Re6SiGeC2 (P4/mmm)

This crystal was derived from Re6SnGeC2 (P4/mmm; itself made from Mn3SnC by substitution) by replacing Sn by Si.

PBEsol: plane-wave DFT (VASP), gave the structure
PET-OMat-S: machine-learned potential, relaxed for itself

Computing times, on virtual CPUs of a shared server
Method | k-points | One run
PBEsol (VASP) | 8×8×4 | 4.2 min on 1 CPU
MS2 (VASP) | 8×8×4 | 5.9 min on 2 CPUs
PET-OMat-S | n/a | under 1 s on 1 CPU
One run is the wall time to compute the 10-atom cell from scratch, at fixed geometry with those k-points, plus any analysis of its bands, orbitals and charges, which differs between methods.

A machine-learned potential finds that this structure, once disturbed, distorts and gains at least 330 meV per atom. The density of states is a broadened average over interpolated bands, and can be 20% or more from the value at the Fermi level itself. The formation energy's elemental references include diamond-cubic C.

Property | PBEsol | PET-OMat-S
Formation energy (eV/atom) | 0.491 | 0.498
Volume per atom (Å³) | 13.21 | 13.57
Density of states at E_F (states/eV per atom) | 0.98 | n/a

It has no band gap in PBEsol, and the states at the Fermi level are mainly Re d.

At 0 K, PET-OMat-S finds it unstable, with imaginary vibration at the zone centre (down to 142i cm⁻¹). In PBEsol it is unstable against its elements.

The crystal is tetragonal (P4/mmm). Its primitive cell in extended XYZ format, in Å:
10
Lattice="4.0376 0 0 0 4.0376 0 0 0 8.1034" pbc="T T T"
C 2.019 2.019 2.018
C 2.019 2.019 6.085
Ge 0 0 0
Si 0 0 4.052
Re 2.019 2.019 0
Re 2.019 0 2.104
Re 0 2.019 2.104
Re 2.019 2.019 4.052
Re 2.019 0 5.999
Re 0 2.019 5.999